Relaxed structures: Zn2SeTe

In Zn2SeTe, every Zn atom was replaced by Cd or Hg. Each began in the structure of Zn2SeTe, and the atoms and the lattice relaxed within its symmetry.

Zn2SeTe (R-3m), unstable to distortion according to a learned potential, relaxed in PBEsol (VASP):
{"group": "R-3m", "cell": {"a": 3.827, "c": 19.375}, "sites": [["Se", "3b", 0, 0, 0.5], ["Te", "3a", 0, 0, 0], ["Zn", "6c", 0, 0, 0.2428]]}
